Relaxed structures: Pb2CdS2Se

Biaxial strain was applied to Pb2CdS2Se in the (001) plane. Positive strain is tensile. Indices refer to the conventional cell of the ordered crystal (Cm). The atoms and the rest of the lattice relaxed, so that the only stress is the imposed one.

Pb2CdS2Se (Cm), relaxed in PBEsol (our DFT code):
{"group": "Cm", "cell": {"a": 17.49, "b": 4.212, "c": 4.288, "beta": 103.29}, "sites": [["Cd", "2a", 0.1553, 0.5, 0.5978], ["Pb", "2a", 0.3229, 0, 0.3729], ["Pb", "2a", 0.4992, 0.5, 0.0286], ["S", "2a", 0.0073, 0.5, 0.592], ["S", "2a", 0.16, 0, 0.2471], ["Se", "2a", 0.3109, 0.5, 0.8835]]}

Pb2CdS2Se (Cm), relaxed in mBEEF (VASP):
{"group": "Cm", "cell": {"a": 17.792, "b": 4.262, "c": 4.664, "beta": 104.39}, "sites": [["Cd", "2a", 0.1564, 0.5, 0.5964], ["Pb", "2a", 0.0036, 0, 0.9938], ["Pb", "2a", 0.3157, 0, 0.3263], ["S", "2a", 0.0139, 0.5, 0.6246], ["S", "2a", 0.1591, 0, 0.2787], ["Se", "2a", 0.3068, 0.5, 0.9022]]}

Pb2CdS2Se (Cm), +1% biaxial strain in the (001) plane, relaxed in r2SCAN (our DFT code):
{"group": "Cm", "cell": {"a": 17.9, "b": 4.3, "c": 4.37, "beta": 104.13}, "sites": [["Cd", "2a", 0.1557, 0.5, 0.6018], ["Pb", "2a", 0.002, 0, 0.0129], ["Pb", "2a", 0.3191, 0, 0.3591], ["S", "2a", 0.0108, 0.5, 0.5996], ["S", "2a", 0.1594, 0, 0.259], ["Se", "2a", 0.3086, 0.5, 0.8897]]}

Pb2CdS2Se (Cm), +1% biaxial strain in the (001) plane, relaxed in PBEsol (our DFT code):
{"group": "Cm", "cell": {"a": 17.651, "b": 4.254, "c": 4.255, "beta": 103.85}, "sites": [["Cd", "2a", 0.3447, 0, 0.288], ["Pb", "2a", 0.0002, 0, 0.0257], ["Pb", "2a", 0.1777, 0.5, 0.731], ["S", "2a", 0.3402, 0.5, 0.9302], ["S", "2a", 0.4922, 0, 0.5701], ["Se", "2a", 0.1893, 0, 0.2658]]}

Pb2CdS2Se (Cm), +1% biaxial strain in the (001) plane, relaxed in mBEEF (VASP):
{"group": "Cm", "cell": {"a": 17.977, "b": 4.305, "c": 4.617, "beta": 104.66}, "sites": [["Cd", "2a", 0.1563, 0.5, 0.5962], ["Pb", "2a", 0.0048, 0, 0.9938], ["Pb", "2a", 0.3145, 0, 0.327], ["S", "2a", 0.015, 0.5, 0.623], ["S", "2a", 0.1589, 0, 0.2792], ["Se", "2a", 0.3061, 0.5, 0.9028]]}

Pb2CdS2Se (Cm), +2% biaxial strain in the (001) plane, relaxed in r2SCAN (our DFT code):
{"group": "Cm", "cell": {"a": 17.935, "b": 4.342, "c": 4.341, "beta": 103.03}, "sites": [["Cd", "2a", 0.3443, 0, 0.2907], ["Pb", "2a", 0.182, 0.5, 0.7267], ["Pb", "2a", 0.4969, 0.5, 0.0008], ["S", "2a", 0.3408, 0.5, 0.9429], ["S", "2a", 0.4883, 0, 0.5699], ["Se", "2a", 0.1921, 0, 0.2798]]}

Pb2CdS2Se (Cm), +2% biaxial strain in the (001) plane, relaxed in PBEsol (our DFT code):
{"group": "Cm", "cell": {"a": 17.686, "b": 4.296, "c": 4.224, "beta": 102.73}, "sites": [["Cd", "2a", 0.3448, 0, 0.2887], ["Pb", "2a", 0.1786, 0.5, 0.735], ["Pb", "2a", 0.4995, 0.5, 0.0201], ["S", "2a", 0.3404, 0.5, 0.9336], ["S", "2a", 0.4915, 0, 0.5631], ["Se", "2a", 0.1896, 0, 0.2703]]}

Pb2CdS2Se (Cm), +2% biaxial strain in the (001) plane, relaxed in mBEEF (VASP):
{"group": "Cm", "cell": {"a": 18.078, "b": 4.347, "c": 4.597, "beta": 104.22}, "sites": [["Cd", "2a", 0.3439, 0, 0.284], ["Pb", "2a", 0.1867, 0.5, 0.7027], ["Pb", "2a", 0.4933, 0.5, 0.9748], ["S", "2a", 0.3412, 0.5, 0.9643], ["S", "2a", 0.484, 0, 0.5872], ["Se", "2a", 0.1953, 0, 0.2977]]}

Pb2CdS2Se (Cm), +3% biaxial strain in the (001) plane, relaxed in r2SCAN (our DFT code):
{"group": "Cm", "cell": {"a": 17.97, "b": 4.385, "c": 4.318, "beta": 101.94}, "sites": [["Cd", "2a", 0.3443, 0, 0.2912], ["Pb", "2a", 0.1833, 0.5, 0.7329], ["Pb", "2a", 0.4957, 0.5, 0.9909], ["S", "2a", 0.341, 0.5, 0.9459], ["S", "2a", 0.4871, 0, 0.5615], ["Se", "2a", 0.1931, 0, 0.2885]]}

Pb2CdS2Se (Cm), +3% biaxial strain in the (001) plane, relaxed in PBEsol (our DFT code):
{"group": "Cm", "cell": {"a": 17.72, "b": 4.338, "c": 4.197, "beta": 101.61}, "sites": [["Cd", "2a", 0.3448, 0, 0.2894], ["Pb", "2a", 0.1797, 0.5, 0.7397], ["Pb", "2a", 0.4986, 0.5, 0.0128], ["S", "2a", 0.3406, 0.5, 0.9372], ["S", "2a", 0.4906, 0, 0.5555], ["Se", "2a", 0.1902, 0, 0.2761]]}

Pb2CdS2Se (Cm), +3% biaxial strain in the (001) plane, relaxed in mBEEF (VASP):
{"group": "Cm", "cell": {"a": 18.152, "b": 4.39, "c": 4.564, "beta": 103.37}, "sites": [["Cd", "2a", 0.1563, 0.5, 0.7159], ["Pb", "2a", 0.0082, 0, 0.033], ["Pb", "2a", 0.3116, 0, 0.2901], ["S", "2a", 0.0174, 0.5, 0.4197], ["S", "2a", 0.1587, 0, 0.0343], ["Se", "2a", 0.3036, 0.5, 0.6962]]}

Pb2CdS2Se (Cm), +3% biaxial strain in the (001) plane, other dimensions held, relaxed in r2SCAN (our DFT code):
{"group": "Cm", "cell": {"a": 18.254, "b": 4.385, "c": 4.411, "beta": 103.79}, "sites": [["Cd", "2a", 0.1561, 0.5, 0.6011], ["Pb", "2a", 0.0059, 0, 0.0067], ["Pb", "2a", 0.3139, 0, 0.3417], ["S", "2a", 0.0155, 0.5, 0.6123], ["S", "2a", 0.1591, 0, 0.2708], ["Se", "2a", 0.3051, 0.5, 0.8893]]}

Pb2CdS2Se (Cm), +3% biaxial strain in the (001) plane, other dimensions held, relaxed in PBEsol (our DFT code):
{"group": "Cm", "cell": {"a": 18.015, "b": 4.338, "c": 4.294, "beta": 103.68}, "sites": [["Cd", "2a", 0.3445, 0, 0.4026], ["Pb", "2a", 0.1821, 0.5, 0.6385], ["Pb", "2a", 0.4971, 0.5, 0.9828], ["S", "2a", 0.3405, 0.5, 0.7355], ["S", "2a", 0.4885, 0, 0.4026], ["Se", "2a", 0.1917, 0, 0.116]]}

Pb2CdS2Se (Cm), +3% biaxial strain in the (001) plane, other dimensions held, relaxed in mBEEF (VASP):
{"group": "Cm", "cell": {"a": 18.333, "b": 4.39, "c": 4.674, "beta": 104.73}, "sites": [["Cd", "2a", 0.1569, 0.5, 0.5975], ["Pb", "2a", 0.0094, 0, 0.9859], ["Pb", "2a", 0.3091, 0, 0.3141], ["S", "2a", 0.0197, 0.5, 0.6307], ["S", "2a", 0.1584, 0, 0.2883], ["Se", "2a", 0.3021, 0.5, 0.9055]]}
